Relaxed structures from a DFT study of Si on Mo's site in MoS2 (P63/mmc)

They can include metastable forms and reference structures, such as a clean host or a free molecule. Learned potentials proposed many of the starting structures, and made any amorphous part.

A periodic cell (Mo37S76Si, charge -1, atomic moments summing to 0.9 μB), relaxed in r2SCAN+rVV10:
114
Lattice="-11.1062 -8.2442 0 1.5866 -13.7404 0 -3.1732 -5.4962 12.4361" pbc="T T T"
S -7.937 -15.561 1.543
S -1.62 -15.579 1.54
S -3.197 -12.825 1.54
S -7.903 -10.083 1.539
S -6.322 -7.329 1.542
S 0.001 -7.308 1.544
S -7.952 -21.047 1.63
S -9.522 -18.38 1.631
S -6.333 -18.309 1.553
S -4.772 -15.566 1.557
S -9.521 -12.815 1.557
S -6.353 -12.823 1.55
S 0.021 -12.798 1.631
S -11.108 -10.053 1.569
S -4.755 -10.077 1.557
S -1.596 -10.064 1.554
S -3.161 -7.32 1.553
S -4.757 -4.583 1.556
S -1.586 -4.566 1.552
Si -9.518 -20.142 3.112
Mo -6.274 -20.127 3.11
Mo -7.885 -17.365 3.109
Mo -4.756 -17.399 3.11
Mo -0.067 -14.702 3.109
Mo -9.519 -14.65 3.109
Mo -6.364 -14.644 3.109
Mo -3.186 -14.649 3.109
Mo -11.108 -11.896 3.109
Mo -7.927 -11.903 3.109
Mo -4.77 -11.918 3.109
Mo -1.661 -11.884 3.109
Mo -9.455 -9.205 3.109
Mo -6.337 -9.157 3.109
Mo -3.171 -9.151 3.109
Mo -0.044 -9.114 3.109
Mo -4.747 -6.42 3.109
Mo -1.577 -6.394 3.109
Mo -3.179 -3.66 3.109
S -7.952 -21.048 4.59
S -9.523 -18.38 4.588
S 0.02 -12.798 4.588
S -11.108 -10.053 4.649
S -6.333 -18.309 4.666
S -3.17 -18.324 4.663
S -11.105 -15.552 4.674
S -7.937 -15.56 4.676
S -4.772 -15.566 4.661
S -1.62 -15.579 4.679
S -9.522 -12.815 4.662
S -6.353 -12.823 4.668
S -3.197 -12.825 4.679
S -7.903 -10.083 4.68
S -4.754 -10.076 4.662
S -1.596 -10.064 4.665
S -6.322 -7.329 4.677
S -3.161 -7.32 4.666
S -1.586 -4.566 4.666
S -11.105 -22.899 7.771
S -9.519 -20.153 7.772
S -6.347 -20.152 7.769
S -11.105 -17.405 7.769
S -7.934 -17.405 7.769
S -4.758 -17.403 7.772
S -1.585 -17.404 7.771
S -12.693 -14.656 7.772
S -9.519 -14.656 7.771
S -6.345 -14.656 7.772
S -3.172 -14.656 7.773
S -11.105 -11.906 7.772
S -7.933 -11.908 7.772
S -4.759 -11.908 7.772
S -1.584 -11.909 7.77
S -9.519 -9.159 7.77
S -6.346 -9.159 7.772
S -3.173 -9.159 7.772
S -4.758 -6.411 7.772
Mo -9.519 -23.816 9.328
Mo -11.105 -21.069 9.328
Mo -7.932 -21.068 9.327
Mo -12.692 -18.32 9.326
Mo -9.519 -18.321 9.327
Mo -6.345 -18.32 9.327
Mo -3.172 -18.319 9.327
Mo -11.106 -15.572 9.327
Mo -7.933 -15.572 9.326
Mo -4.758 -15.572 9.329
Mo -1.585 -15.572 9.328
Mo -12.692 -12.823 9.327
Mo -9.519 -12.823 9.328
Mo -6.346 -12.824 9.327
Mo -3.172 -12.824 9.328
Mo -7.933 -10.075 9.327
Mo -4.759 -10.075 9.328
Mo -6.345 -7.327 9.327
Mo -3.172 -7.327 9.329
S -11.106 -22.901 10.885
S -7.932 -22.9 10.883
S -12.692 -20.152 10.883
S -9.518 -20.153 10.884
S -6.345 -20.151 10.882
S -11.106 -17.404 10.882
S -7.932 -17.404 10.882
S -4.758 -17.405 10.885
S -1.585 -17.404 10.883
S -12.692 -14.655 10.885
S -9.519 -14.657 10.882
S -6.346 -14.656 10.883
S -3.171 -14.657 10.885
S -11.107 -11.908 10.885
S -7.932 -11.907 10.883
S -4.759 -11.908 10.883
S -6.346 -9.159 10.883
S -3.172 -9.159 10.883
S -4.76 -6.41 10.885

A periodic cell (Mo37S76Si, charge -1, atomic moments summing to 0.8 μB), relaxed in r2SCAN+rVV10:
114
Lattice="-11.1062 -8.2442 0 1.5866 -13.7404 0 -3.1732 -5.4962 12.4361" pbc="T T T"
S -9.519 -18.253 1.476
S -6.303 -18.294 1.53
S -7.923 -15.542 1.544
S -7.891 -10.107 1.545
S -9.429 -7.371 1.473
S -6.297 -7.335 1.541
S -0.009 -7.291 1.55
S -4.75 -15.56 1.581
S -1.58 -15.536 1.619
S -9.524 -12.808 1.572
S -6.338 -12.834 1.573
S -3.152 -12.827 1.618
S -4.747 -10.088 1.581
S -1.609 -10.113 1.594
S -11.15 -10.045 1.622
S -3.157 -7.328 1.575
S -4.742 -4.578 1.574
S -1.588 -4.561 1.58
S 0.151 -12.717 1.879
Si -9.14 -19.951 2.847
Mo -6.278 -20.13 3.071
Mo -7.891 -17.375 3.073
Mo -4.752 -17.401 3.119
Mo -9.517 -14.653 3.115
Mo -6.358 -14.658 3.128
Mo -11.11 -11.9 3.141
Mo -7.921 -11.91 3.123
Mo -4.771 -11.921 3.143
Mo -9.466 -9.222 3.092
Mo -6.336 -9.158 3.118
Mo -3.17 -9.159 3.137
Mo -0.052 -9.116 3.09
Mo -4.749 -6.419 3.122
Mo -1.574 -6.395 3.127
Mo -3.176 -3.664 3.141
Mo -3.19 -14.66 3.166
Mo -1.641 -11.895 3.232
Mo -0.055 -14.674 3.26
S -8.03 -21.039 4.496
S -9.559 -18.471 4.489
S -6.349 -18.323 4.651
S -3.179 -18.332 4.682
S -11.097 -15.571 4.675
S -7.944 -15.597 4.671
S -4.785 -15.587 4.694
S -1.648 -15.626 4.743
S -9.512 -12.829 4.678
S -6.362 -12.832 4.69
S -3.237 -12.836 4.739
S -11.071 -10.073 4.706
S -7.912 -10.078 4.679
S -4.764 -10.073 4.685
S -1.583 -10.038 4.706
S -6.351 -7.322 4.671
S -3.165 -7.319 4.683
S -1.584 -4.58 4.693
S -0.147 -12.912 4.836
S -11.107 -22.901 7.777
S -9.52 -20.152 7.778
S -6.349 -20.152 7.775
S -11.104 -17.406 7.778
S -7.935 -17.407 7.776
S -4.76 -17.404 7.778
S -1.585 -17.405 7.779
S -12.693 -14.657 7.779
S -9.519 -14.657 7.777
S -6.346 -14.657 7.779
S -3.173 -14.655 7.782
S -11.106 -11.909 7.777
S -7.932 -11.908 7.778
S -4.761 -11.906 7.781
S -1.589 -11.906 7.78
S -9.518 -9.156 7.776
S -6.346 -9.159 7.778
S -3.175 -9.159 7.78
S -4.76 -6.412 7.778
Mo -9.518 -23.816 9.332
Mo -11.107 -21.069 9.332
Mo -7.933 -21.068 9.335
Mo -12.694 -18.321 9.336
Mo -9.52 -18.323 9.336
Mo -6.346 -18.321 9.333
Mo -3.173 -18.321 9.333
Mo -11.106 -15.574 9.334
Mo -7.933 -15.575 9.333
Mo -4.76 -15.574 9.336
Mo -1.586 -15.573 9.336
Mo -12.692 -12.825 9.335
Mo -9.519 -12.824 9.333
Mo -6.347 -12.825 9.335
Mo -3.174 -12.824 9.337
Mo -7.933 -10.075 9.333
Mo -4.761 -10.075 9.337
Mo -6.348 -7.327 9.334
Mo -3.175 -7.328 9.335
S -11.103 -22.9 10.888
S -7.931 -22.899 10.889
S -12.692 -20.152 10.891
S -9.52 -20.154 10.891
S -6.346 -20.151 10.891
S -11.106 -17.405 10.89
S -7.932 -17.405 10.89
S -4.758 -17.407 10.893
S -1.587 -17.406 10.89
S -12.693 -14.658 10.89
S -9.519 -14.657 10.889
S -6.347 -14.657 10.891
S -3.174 -14.657 10.892
S -11.103 -11.906 10.888
S -7.933 -11.907 10.889
S -4.762 -11.908 10.892
S -6.348 -9.157 10.892
S -3.174 -9.158 10.893
S -4.761 -6.408 10.893

A periodic cell (Mo37S76Si, charge -1, atomic moments summing to 0.8 μB), relaxed in r2SCAN+rVV10:
114
Lattice="-11.1062 -8.2442 0 1.5866 -13.7404 0 -3.1732 -5.4962 12.4361" pbc="T T T"
S -7.911 -21.037 1.488
S -9.575 -18.209 1.492
S -6.366 -18.231 1.532
S -7.985 -15.482 1.542
S -7.95 -10.043 1.54
S -6.359 -7.27 1.538
S -0.068 -7.23 1.546
S -4.813 -15.496 1.578
S -1.646 -15.477 1.608
S -6.401 -12.768 1.569
S -3.221 -12.763 1.608
S -9.584 -12.744 1.569
S -11.205 -9.979 1.615
S -4.807 -10.023 1.576
S -1.669 -10.042 1.584
S -3.216 -7.262 1.569
S -4.803 -4.514 1.57
S -1.646 -4.496 1.574
S 0.068 -12.663 1.839
Si -9.254 -19.92 2.872
Mo -6.335 -20.064 3.074
Mo -7.95 -17.311 3.076
Mo -4.812 -17.337 3.117
Mo -9.578 -14.589 3.111
Mo -6.418 -14.592 3.124
Mo -4.832 -11.856 3.138
Mo -11.169 -11.834 3.135
Mo -7.982 -11.846 3.12
Mo -9.518 -9.157 3.09
Mo -6.395 -9.093 3.114
Mo -3.228 -9.092 3.131
Mo -0.113 -9.053 3.087
Mo -4.807 -6.355 3.117
Mo -1.633 -6.33 3.122
Mo -3.235 -3.6 3.134
Mo -3.249 -14.594 3.159
Mo -0.12 -14.61 3.243
Mo -1.704 -11.826 3.214
S -8.081 -20.975 4.499
S -9.618 -18.405 4.492
S -6.406 -18.257 4.652
S -3.236 -18.267 4.677
S -1.706 -15.557 4.734
S -11.158 -15.507 4.67
S -8.004 -15.528 4.67
S -4.844 -15.52 4.689
S -9.574 -12.764 4.674
S -6.421 -12.767 4.686
S -3.29 -12.769 4.73
S -11.134 -10.004 4.697
S -7.97 -10.014 4.677
S -4.822 -10.008 4.679
S -1.645 -9.976 4.698
S -6.404 -7.259 4.668
S -3.223 -7.254 4.678
S -1.643 -4.513 4.688
S -0.186 -12.836 4.802
S -11.105 -22.901 7.776
S -9.517 -20.153 7.777
S -6.346 -20.153 7.776
S -11.101 -17.407 7.776
S -7.932 -17.408 7.776
S -4.757 -17.405 7.779
S -1.583 -17.405 7.778
S -12.69 -14.658 7.778
S -9.516 -14.658 7.776
S -6.343 -14.658 7.779
S -3.171 -14.656 7.781
S -11.103 -11.909 7.776
S -7.929 -11.908 7.777
S -4.759 -11.907 7.782
S -1.586 -11.907 7.779
S -9.515 -9.157 7.775
S -6.343 -9.159 7.778
S -3.172 -9.161 7.78
S -4.757 -6.413 7.778
Mo -9.516 -23.817 9.331
Mo -11.105 -21.07 9.332
Mo -7.931 -21.069 9.335
Mo -12.691 -18.321 9.335
Mo -9.517 -18.324 9.335
Mo -6.343 -18.322 9.334
Mo -3.17 -18.322 9.333
Mo -11.103 -15.575 9.332
Mo -7.931 -15.576 9.333
Mo -4.758 -15.575 9.336
Mo -1.584 -15.574 9.335
Mo -12.69 -12.826 9.333
Mo -9.516 -12.825 9.332
Mo -6.345 -12.826 9.335
Mo -3.172 -12.825 9.336
Mo -7.93 -10.076 9.333
Mo -4.759 -10.076 9.337
Mo -6.345 -7.328 9.334
Mo -3.172 -7.329 9.335
S -11.101 -22.901 10.887
S -7.929 -22.901 10.889
S -12.69 -20.153 10.89
S -9.518 -20.154 10.89
S -6.343 -20.152 10.891
S -11.103 -17.405 10.89
S -7.929 -17.406 10.89
S -4.754 -17.408 10.894
S -1.584 -17.406 10.889
S -12.69 -14.658 10.889
S -9.516 -14.658 10.888
S -6.344 -14.658 10.891
S -3.171 -14.657 10.891
S -11.101 -11.907 10.886
S -7.931 -11.908 10.889
S -4.759 -11.909 10.892
S -6.345 -9.159 10.892
S -3.171 -9.159 10.892
S -4.758 -6.41 10.892

A periodic cell (Mo17S36Si, charge +1, net moment 1 μB), relaxed in HSE06:
54
Lattice="9.5196 0 0 4.7598 8.2442 0 0 0 12.4361" pbc="T T T"
S 7.861 0.852 1.447
S 1.666 0.837 1.454
S 4.759 6.331 1.546
S 4.76 0.887 1.557
S 3.129 3.675 1.649
S 6.388 3.688 1.647
S 7.968 6.351 1.608
S 11.079 6.359 1.602
S 9.512 3.513 1.856
Si 9.522 1.419 2.749
Mo 3.222 1.813 3.099
Mo 6.292 1.82 3.086
Mo 4.751 4.561 3.145
Mo 6.312 7.27 3.068
Mo 9.52 7.339 3.142
Mo 12.714 7.275 3.073
Mo 11.092 4.647 3.258
Mo 7.941 4.66 3.268
S 8.067 1.048 4.447
S 1.454 1.03 4.455
S 4.76 6.419 4.649
S 4.767 0.924 4.657
S 3.176 3.633 4.693
S 6.337 3.635 4.686
S 7.883 6.534 4.694
S 11.158 6.526 4.7
S 9.508 3.869 4.821
S 3.172 1.835 7.764
S 6.348 1.834 7.764
S 9.521 1.837 7.766
S 4.76 4.586 7.762
S 7.938 4.588 7.762
S 11.102 4.588 7.761
S 6.345 7.339 7.765
S 9.52 7.339 7.764
S 12.696 7.338 7.764
Mo 1.591 0.928 9.298
Mo 4.765 0.929 9.294
Mo 7.941 0.927 9.297
Mo 3.177 3.676 9.289
Mo 6.353 3.675 9.289
Mo 9.525 3.677 9.292
Mo 4.766 6.423 9.292
Mo 7.938 6.424 9.291
Mo 11.111 6.424 9.291
S 3.175 1.845 10.826
S 6.346 1.844 10.825
S 9.52 1.843 10.828
S 4.76 4.584 10.822
S 7.933 4.588 10.824
S 11.106 4.589 10.825
S 6.346 7.332 10.825
S 9.521 7.335 10.825
S 12.694 7.332 10.824

A periodic cell (Mo17S36Si, net moment 2 μB), relaxed in HSE06:
54
Lattice="9.5196 0 0 4.7598 8.2442 0 0 0 12.4361" pbc="T T T"
S 1.664 0.88 1.474
S 9.529 3.754 1.476
S 7.985 6.444 1.538
S 4.83 0.926 1.596
S 6.36 3.629 1.63
S 3.227 3.696 1.56
S 4.733 6.439 1.63
S 11.15 6.471 1.598
S 8.094 1.008 1.88
Si 9.889 2.047 2.823
Mo 3.217 1.863 3.081
Mo 4.771 4.583 3.134
Mo 7.925 4.647 3.076
Mo 11.156 4.601 3.081
Mo 6.398 7.286 3.074
Mo 9.525 7.332 3.129
Mo 6.294 1.808 3.244
Mo 12.646 7.293 3.243
S 1.444 0.944 4.471
S 9.476 3.53 4.473
S 3.173 3.664 4.644
S 4.675 0.905 4.699
S 6.378 3.7 4.675
S 11.054 6.344 4.696
S 4.805 6.418 4.673
S 7.944 6.421 4.652
S 7.773 0.823 4.828
S 3.177 1.836 7.787
S 6.352 1.837 7.786
S 9.528 1.837 7.788
S 4.767 4.585 7.788
S 7.942 4.584 7.788
S 11.111 4.581 7.787
S 6.353 7.335 7.788
S 9.526 7.333 7.787
S 12.7 7.331 7.786
Mo 1.596 0.925 9.324
Mo 4.771 0.925 9.32
Mo 7.943 0.923 9.317
Mo 3.184 3.672 9.32
Mo 6.357 3.671 9.321
Mo 9.53 3.671 9.324
Mo 4.77 6.421 9.321
Mo 7.944 6.42 9.322
Mo 11.118 6.42 9.319
S 3.182 1.838 10.854
S 6.355 1.834 10.855
S 9.523 1.834 10.855
S 4.768 4.585 10.855
S 7.937 4.584 10.854
S 11.116 4.586 10.853
S 6.352 7.331 10.855
S 9.528 7.333 10.853
S 12.699 7.335 10.854

A periodic cell (Mo17S36Si, charge -1, net moment 1 μB), relaxed in HSE06:
54
Lattice="9.5196 0 0 4.7598 8.2442 0 0 0 12.4361" pbc="T T T"
S 4.759 0.914 1.536
S 7.965 6.404 1.532
S 11.084 6.405 1.534
S 1.555 0.926 1.629
S 7.961 0.933 1.633
S 9.509 3.593 1.633
S 3.175 3.671 1.563
S 6.334 3.676 1.557
S 4.765 6.437 1.584
Mo 3.227 1.847 3.095
Si 9.532 1.832 3.096
Mo 6.284 1.854 3.095
Mo 4.753 4.583 3.094
Mo 7.881 4.608 3.094
Mo 11.136 4.615 3.094
Mo 6.431 7.275 3.095
Mo 9.517 7.321 3.094
Mo 12.624 7.277 3.095
S 1.556 0.925 4.561
S 7.962 0.932 4.557
S 9.509 3.592 4.556
S 3.175 3.671 4.626
S 6.334 3.676 4.631
S 4.765 6.436 4.606
S 4.759 0.913 4.653
S 7.965 6.404 4.657
S 11.085 6.404 4.655
S 3.173 1.832 7.776
S 6.349 1.832 7.776
S 9.52 1.832 7.776
S 4.76 4.581 7.778
S 7.935 4.579 7.777
S 11.106 4.579 7.776
S 6.347 7.329 7.777
S 9.521 7.33 7.779
S 12.694 7.33 7.776
Mo 1.59 0.92 9.312
Mo 4.764 0.921 9.313
Mo 7.938 0.92 9.312
Mo 3.176 3.667 9.312
Mo 6.351 3.667 9.312
Mo 9.524 3.666 9.313
Mo 4.764 6.416 9.312
Mo 7.937 6.415 9.312
Mo 11.111 6.415 9.312
S 3.172 1.832 10.848
S 6.349 1.832 10.848
S 9.521 1.831 10.848
S 4.76 4.58 10.847
S 7.934 4.579 10.847
S 11.106 4.579 10.848
S 6.347 7.329 10.848
S 9.522 7.328 10.846
S 12.694 7.329 10.849

A periodic cell (Mo17S36Si, charge -2), relaxed in HSE06:
54
Lattice="9.5196 0 0 4.7598 8.2442 0 0 0 12.4361" pbc="T T T"
S 4.765 0.909 1.53
S 11.101 6.422 1.535
S 1.538 0.931 1.637
S 7.979 0.94 1.641
S 9.511 3.617 1.635
S 3.164 3.66 1.57
S 6.344 3.674 1.567
S 4.766 6.401 1.568
S 7.947 6.421 1.556
Mo 3.227 1.822 3.095
Mo 6.282 1.84 3.096
Si 9.522 1.835 3.101
Mo 4.751 4.572 3.095
Mo 7.905 4.617 3.094
Mo 11.123 4.627 3.095
Mo 6.362 7.28 3.095
Mo 9.524 7.332 3.095
Mo 12.671 7.266 3.096
S 1.541 0.929 4.556
S 7.977 0.937 4.554
S 9.511 3.615 4.556
S 3.165 3.661 4.62
S 6.344 3.675 4.621
S 4.766 6.399 4.623
S 7.946 6.42 4.634
S 4.764 0.908 4.662
S 11.101 6.421 4.656
S 3.173 1.832 7.774
S 6.349 1.831 7.774
S 9.521 1.833 7.774
S 4.76 4.58 7.775
S 7.935 4.579 7.775
S 11.106 4.579 7.774
S 6.346 7.329 7.774
S 9.521 7.33 7.776
S 12.695 7.33 7.774
Mo 1.59 0.919 9.311
Mo 4.764 0.92 9.311
Mo 7.938 0.92 9.311
Mo 3.176 3.666 9.312
Mo 6.351 3.667 9.311
Mo 9.524 3.667 9.312
Mo 4.764 6.416 9.312
Mo 7.937 6.415 9.311
Mo 11.111 6.415 9.311
S 3.172 1.831 10.849
S 6.35 1.831 10.849
S 9.521 1.831 10.849
S 4.76 4.579 10.847
S 7.934 4.579 10.848
S 11.107 4.58 10.849
S 6.347 7.33 10.848
S 9.522 7.328 10.846
S 12.694 7.33 10.849

A periodic cell (Mo17S36Si, charge +2), relaxed in HSE06:
54
Lattice="9.5196 0 0 4.7598 8.2442 0 0 0 12.4361" pbc="T T T"
S 7.835 0.836 1.444
S 1.675 0.847 1.457
S 4.757 0.875 1.55
S 4.766 6.317 1.553
S 11.079 6.346 1.615
S 7.962 6.357 1.623
S 3.132 3.668 1.656
S 6.416 3.677 1.665
S 9.499 3.534 1.857
Si 9.506 1.437 2.712
Mo 3.238 1.802 3.115
Mo 6.266 1.809 3.099
Mo 6.302 7.288 3.076
Mo 12.719 7.26 3.076
Mo 4.761 4.54 3.153
Mo 9.523 7.344 3.156
Mo 11.116 4.634 3.259
Mo 7.946 4.682 3.306
S 8.059 1.058 4.435
S 1.451 1.054 4.453
S 4.766 0.916 4.692
S 3.174 3.643 4.706
S 6.352 3.632 4.706
S 4.756 6.411 4.656
S 11.164 6.516 4.704
S 7.874 6.556 4.71
S 9.496 3.888 4.84
S 3.173 1.834 7.76
S 6.346 1.833 7.758
S 9.522 1.838 7.761
S 4.761 4.585 7.757
S 7.94 4.587 7.759
S 11.1 4.586 7.756
S 6.347 7.338 7.76
S 9.518 7.339 7.76
S 12.696 7.336 7.757
Mo 1.592 0.927 9.289
Mo 4.765 0.929 9.287
Mo 7.941 0.928 9.286
Mo 3.178 3.676 9.28
Mo 6.354 3.675 9.279
Mo 9.525 3.677 9.285
Mo 4.766 6.423 9.282
Mo 7.94 6.425 9.283
Mo 11.111 6.423 9.28
S 3.174 1.845 10.817
S 6.348 1.844 10.814
S 9.519 1.841 10.817
S 4.76 4.585 10.811
S 7.932 4.588 10.814
S 11.108 4.59 10.815
S 6.346 7.332 10.815
S 9.522 7.333 10.816
S 12.693 7.331 10.811

A periodic cell (Mo17S36Si), relaxed in HSE06:
54
Lattice="9.5196 0 0 4.7598 8.2442 0 0 0 12.4361" pbc="T T T"
S 1.673 0.863 1.479
S 9.517 3.768 1.482
S 7.992 6.447 1.494
S 4.825 0.925 1.598
S 6.372 3.626 1.626
S 3.237 3.701 1.55
S 4.736 6.454 1.627
S 11.146 6.466 1.6
S 8.078 0.997 1.885
Si 9.883 2.042 2.818
Mo 3.222 1.873 3.073
Mo 4.783 4.593 3.133
Mo 11.166 4.599 3.072
Mo 7.9 4.689 3.074
Mo 6.424 7.243 3.072
Mo 9.505 7.321 3.128
Mo 6.285 1.817 3.246
Mo 12.646 7.28 3.249
S 1.465 0.927 4.462
S 9.469 3.555 4.464
S 3.181 3.669 4.639
S 4.663 0.905 4.695
S 6.385 3.697 4.677
S 11.044 6.331 4.694
S 4.808 6.428 4.677
S 7.953 6.426 4.696
S 7.756 0.81 4.821
S 3.177 1.837 7.789
S 6.351 1.838 7.787
S 9.527 1.837 7.788
S 4.766 4.584 7.79
S 7.943 4.583 7.79
S 11.112 4.581 7.789
S 6.353 7.335 7.79
S 9.527 7.334 7.789
S 12.7 7.33 7.787
Mo 1.596 0.925 9.325
Mo 4.771 0.925 9.322
Mo 7.943 0.923 9.318
Mo 3.184 3.672 9.323
Mo 6.357 3.671 9.323
Mo 9.53 3.67 9.325
Mo 4.77 6.42 9.323
Mo 7.944 6.42 9.323
Mo 11.118 6.42 9.321
S 3.182 1.837 10.856
S 6.356 1.834 10.856
S 9.523 1.834 10.857
S 4.768 4.585 10.857
S 7.938 4.584 10.855
S 11.115 4.585 10.856
S 6.352 7.331 10.856
S 9.53 7.334 10.854
S 12.699 7.335 10.856

A periodic cell (Mo17S36Si, charge +1, net moment 1 μB), relaxed in DD-RSH-CAM:
54
Lattice="9.5196 0 0 4.7598 8.2442 0 0 0 12.4361" pbc="T T T"
S 7.861 0.852 1.446
S 1.667 0.837 1.452
S 4.759 6.332 1.548
S 4.76 0.888 1.558
S 3.129 3.675 1.65
S 6.387 3.689 1.647
S 7.969 6.351 1.609
S 11.079 6.359 1.603
S 9.511 3.515 1.857
Si 9.522 1.419 2.748
Mo 3.221 1.812 3.1
Mo 6.293 1.821 3.087
Mo 4.75 4.56 3.145
Mo 6.314 7.271 3.068
Mo 9.521 7.339 3.143
Mo 12.714 7.275 3.073
Mo 11.092 4.647 3.259
Mo 7.939 4.658 3.267
S 8.067 1.048 4.447
S 1.455 1.03 4.457
S 4.76 6.419 4.647
S 4.768 0.924 4.657
S 3.175 3.633 4.693
S 6.336 3.636 4.686
S 7.883 6.534 4.693
S 11.158 6.526 4.7
S 9.508 3.869 4.823
S 3.172 1.835 7.764
S 6.348 1.834 7.764
S 9.521 1.837 7.766
S 4.76 4.586 7.763
S 7.938 4.588 7.763
S 11.101 4.588 7.762
S 6.345 7.338 7.765
S 9.52 7.338 7.765
S 12.696 7.338 7.764
Mo 1.591 0.928 9.298
Mo 4.765 0.929 9.294
Mo 7.941 0.928 9.296
Mo 3.177 3.676 9.289
Mo 6.353 3.676 9.288
Mo 9.525 3.677 9.292
Mo 4.766 6.423 9.292
Mo 7.938 6.424 9.291
Mo 11.111 6.424 9.29
S 3.175 1.845 10.825
S 6.346 1.844 10.824
S 9.52 1.842 10.827
S 4.76 4.584 10.822
S 7.932 4.588 10.823
S 11.106 4.589 10.824
S 6.346 7.331 10.824
S 9.52 7.335 10.825
S 12.694 7.332 10.823

A periodic cell (Mo17S36Si, net moment 2 μB), relaxed in DD-RSH-CAM:
54
Lattice="9.5196 0 0 4.7598 8.2442 0 0 0 12.4361" pbc="T T T"
S 1.665 0.879 1.472
S 9.529 3.755 1.474
S 7.986 6.444 1.539
S 4.831 0.926 1.596
S 6.359 3.629 1.63
S 3.226 3.695 1.561
S 4.733 6.438 1.63
S 11.15 6.471 1.598
S 8.093 1.008 1.881
Si 9.889 2.047 2.822
Mo 3.218 1.861 3.081
Mo 4.771 4.583 3.133
Mo 7.925 4.646 3.076
Mo 11.155 4.602 3.081
Mo 6.397 7.287 3.074
Mo 9.525 7.332 3.13
Mo 6.295 1.808 3.246
Mo 12.646 7.294 3.244
S 1.445 0.944 4.471
S 9.476 3.531 4.473
S 3.173 3.664 4.643
S 4.676 0.906 4.699
S 6.378 3.7 4.674
S 11.054 6.345 4.696
S 4.805 6.418 4.673
S 7.944 6.421 4.651
S 7.774 0.824 4.83
S 3.177 1.835 7.788
S 6.352 1.836 7.786
S 9.527 1.837 7.788
S 4.767 4.585 7.788
S 7.942 4.583 7.789
S 11.111 4.581 7.787
S 6.353 7.334 7.789
S 9.525 7.332 7.787
S 12.7 7.332 7.786
Mo 1.596 0.925 9.324
Mo 4.771 0.925 9.32
Mo 7.943 0.924 9.317
Mo 3.184 3.672 9.319
Mo 6.357 3.671 9.32
Mo 9.531 3.671 9.324
Mo 4.77 6.421 9.321
Mo 7.944 6.42 9.321
Mo 11.118 6.42 9.319
S 3.182 1.838 10.853
S 6.355 1.834 10.854
S 9.523 1.834 10.855
S 4.768 4.585 10.854
S 7.937 4.584 10.854
S 11.116 4.586 10.853
S 6.352 7.331 10.854
S 9.528 7.333 10.852
S 12.698 7.335 10.854

A periodic cell (Mo17S36Si, charge -1, net moment 1 μB), relaxed in DD-RSH-CAM:
54
Lattice="9.5196 0 0 4.7598 8.2442 0 0 0 12.4361" pbc="T T T"
S 4.759 0.914 1.536
S 7.966 6.405 1.53
S 11.084 6.406 1.535
S 1.557 0.925 1.628
S 7.959 0.932 1.632
S 9.509 3.596 1.632
S 3.174 3.671 1.564
S 6.335 3.675 1.558
S 4.764 6.437 1.585
Mo 3.227 1.845 3.095
Si 9.534 1.833 3.096
Mo 6.284 1.852 3.095
Mo 4.752 4.584 3.094
Mo 7.881 4.61 3.094
Mo 11.134 4.616 3.094
Mo 6.432 7.274 3.095
Mo 9.516 7.322 3.094
Mo 12.624 7.278 3.095
S 1.559 0.924 4.562
S 7.96 0.931 4.557
S 9.51 3.595 4.557
S 3.175 3.671 4.624
S 6.335 3.675 4.63
S 4.764 6.436 4.605
S 4.759 0.913 4.653
S 7.967 6.405 4.659
S 11.084 6.405 4.654
S 3.173 1.832 7.777
S 6.349 1.831 7.777
S 9.52 1.832 7.777
S 4.76 4.581 7.778
S 7.934 4.579 7.778
S 11.106 4.579 7.777
S 6.346 7.329 7.778
S 9.521 7.33 7.779
S 12.694 7.33 7.777
Mo 1.59 0.92 9.312
Mo 4.764 0.921 9.313
Mo 7.938 0.92 9.312
Mo 3.176 3.667 9.312
Mo 6.351 3.667 9.312
Mo 9.524 3.666 9.313
Mo 4.764 6.417 9.312
Mo 7.937 6.415 9.312
Mo 11.112 6.415 9.312
S 3.172 1.831 10.848
S 6.349 1.831 10.848
S 9.521 1.831 10.848
S 4.76 4.58 10.846
S 7.934 4.578 10.847
S 11.106 4.579 10.848
S 6.347 7.329 10.847
S 9.522 7.328 10.845
S 12.694 7.329 10.848

A periodic cell (Mo17S36Si, charge -2), relaxed in DD-RSH-CAM:
54
Lattice="9.5196 0 0 4.7598 8.2442 0 0 0 12.4361" pbc="T T T"
S 4.765 0.909 1.529
S 11.101 6.423 1.535
S 1.539 0.931 1.636
S 7.978 0.94 1.64
S 9.511 3.619 1.633
S 3.163 3.659 1.571
S 6.345 3.674 1.569
S 4.766 6.402 1.57
S 7.947 6.421 1.557
Mo 3.227 1.82 3.095
Mo 6.282 1.838 3.095
Si 9.522 1.835 3.101
Mo 4.75 4.571 3.094
Mo 7.907 4.617 3.094
Mo 11.12 4.628 3.095
Mo 6.364 7.282 3.095
Mo 9.525 7.332 3.095
Mo 12.669 7.267 3.096
S 1.542 0.928 4.557
S 7.977 0.937 4.555
S 9.511 3.616 4.557
S 3.164 3.66 4.618
S 6.345 3.675 4.62
S 4.767 6.4 4.621
S 7.947 6.42 4.633
S 4.765 0.908 4.662
S 11.101 6.421 4.656
S 3.173 1.831 7.774
S 6.349 1.831 7.774
S 9.52 1.833 7.774
S 4.76 4.58 7.776
S 7.935 4.579 7.775
S 11.106 4.579 7.774
S 6.346 7.329 7.775
S 9.521 7.329 7.776
S 12.695 7.33 7.774
Mo 1.59 0.919 9.31
Mo 4.764 0.92 9.311
Mo 7.938 0.92 9.311
Mo 3.176 3.666 9.311
Mo 6.351 3.666 9.311
Mo 9.524 3.667 9.312
Mo 4.764 6.416 9.312
Mo 7.937 6.415 9.311
Mo 11.112 6.415 9.311
S 3.172 1.831 10.849
S 6.35 1.831 10.849
S 9.521 1.831 10.849
S 4.76 4.579 10.847
S 7.934 4.579 10.848
S 11.106 4.579 10.848
S 6.347 7.33 10.848
S 9.522 7.328 10.846
S 12.694 7.33 10.849
